Trigonal TaMoW2CN3 from first principles

TaMoW2CN3 was built from TaMo3CN3 (P3m1; itself made from MoN by substitution) by replacing 66.7% of the Mo by W in an ordered pattern.

We optimised the atoms and lattice with plane-wave PBE in VASP, keeping the symmetry. For comparison we relaxed it with the machine-learned potential PET-OMat-S and r2SCAN (our DFT code).

Computing times, on virtual CPUs of a shared Intel Xeon (Granite Rapids) server
Method | k-points | One run
PBE (VASP) | 15×15×3 | not given
r2SCAN (our DFT code) | 15×15×3 | 36 s on 1 CPU
PET-OMat-S | n/a | under 1 s on 1 CPU
One run is the wall time to compute the 8-atom cell from scratch, at fixed geometry with those k-points, plus any analysis of its bands, orbitals and charges, which differs between methods.

The density of states is a broadened average over interpolated bands, and can be 20% or more from the value at the Fermi level itself. The formation energy's elemental references include diamond-cubic C.

Property | Method and value
Formation energy (eV/atom) | PBE gives −0.422, PET-OMat-S gives −0.475, r2SCAN gives −0.508
Volume per atom (Å³) | PBE gives 10.50, PET-OMat-S gives 10.52, r2SCAN gives 10.35
Bulk modulus (GPa) | PET-OMat-S gives 347
Density of states within 0.4 eV of E_F (states/eV per atom) | PBE gives 0.32, r2SCAN gives 0.29

It has no band gap in PBE, and the states at the Fermi level are mainly Mo d and W d.

At 0 K, PET-OMat-S finds no imaginary vibration in a supercell of 32 atoms. Its PBE energy of mixing from TaMo3CN3 and TaW3CN3 in the P3m1 structure is −35 meV/atom.

The crystal is trigonal (P3m1). Its primitive cell in fractional coordinates:
a, b, c = 2.893, 2.893, 11.591 Å; α, β, γ = 90°, 90°, 120°
C 0 0 0.8662
N 0.6667 0.3333 0.3698
N 0 0 0.6269
N 0.6667 0.3333 0.1356
W 0.3333 0.6667 0.2533
W 0.3333 0.6667 0.7487
Mo 0.3333 0.6667 0.5016
Ta 0.3333 0.6667 0.9979